Computed properties of Na2HgBi (Cmcm)

This crystal was derived from Na2AuBi (Cmcm) by replacing Au by Hg.

How was it computed?
PBEsol: plane-wave DFT (our DFT code), gave the structure
HSE06: hybrid DFT (our DFT code), relaxed for itself
SevenNet-0: machine-learned potential, relaxed for itself
r2SCAN: meta-GGA DFT (our DFT code), relaxed for itself

Computing times, on virtual CPUs of a shared Intel Xeon server
Method | k-points | One run
PBEsol (our DFT code) | 7×7×7 | 2.5 min on 1 CPU
r2SCAN (our DFT code) | 7×7×7 | 3.1 min on 1 CPU
HSE06 (our DFT code) | 7×7×7 | 2.3 min on 12 CPUs
HISS (our DFT code) | 7×7×7 | 2.4 min on 12 CPUs
SevenNet-0 | n/a | under 1 s on 1 CPU
One run is the wall time to compute the 8-atom cell from scratch, at fixed geometry with those k-points, plus any analysis of its bands, orbitals and charges, which differs between methods.

HSE06 tends to make a metal's bands too wide and its moments too large, so a GGA is often nearer to measurement. The density of states is a broadened average over interpolated bands, and can be 20% or more from the value at the Fermi level itself.

What does the calculation predict?
Property | Method and value
Formation energy (eV/atom) | PBEsol gives −0.259, HSE06 gives −0.285, SevenNet-0 gives −0.330, r2SCAN gives −0.310
Volume per atom (Å³) | PBEsol gives 27.90, HSE06 gives 28.96, SevenNet-0 gives 30.34, r2SCAN gives 28.58
Bulk modulus (GPa) | SevenNet-0 gives 16
Density of states at E_F (states/eV per atom) | PBEsol gives 0.31, HSE06 gives 0.26, r2SCAN gives 0.29
Highest phonon at Γ (cm⁻¹) | PBEsol gives 177, SevenNet-0 gives 130, r2SCAN gives 178

It has no band gap in PBEsol. It has none in HSE06 or HISS either. With 9×9×9 k-points in place of 7×7×7, PBEsol gives a density of states at E_F of 0.34 states/eV per atom. Local-orbital PBEsol in the program CP2K has no result, as its relaxation didn't settle in 14 steps.

What is known of its stability?
At 0 K, PBEsol finds a vibration that is very soft or unstable.

Where are the atoms?
{"space_group": "Cmcm (No. 63)", "abc_angstrom": [9.3, 8.366, 5.738], "angles": [90, 90, 90], "sites": [["Na", "8g", 0.1848, 0.3368, 0.25], ["Hg", "4a", 0, 0, 0], ["Bi", "4c", 0, 0.6705, 0.25]]}